Relaxed structures: PbSe

Films of PbSe with (001) faces were cut to different thicknesses. Each has the bulk's composition, and bare surfaces. The in-plane lattice was held at the bulk's, and all atoms relaxed.

The (001) surface of PbSe (Fm-3m), 6.1 Å film, relaxed in PBEsol (Quantum ESPRESSO):
4
Lattice="4.3117 0 0 0 4.3117 0 0 0 16.0518" pbc="T T F"
Se 3.773 3.773 6.604
Pb 1.617 1.617 6.654
Se 1.617 1.617 9.448
Pb 3.773 3.773 9.398
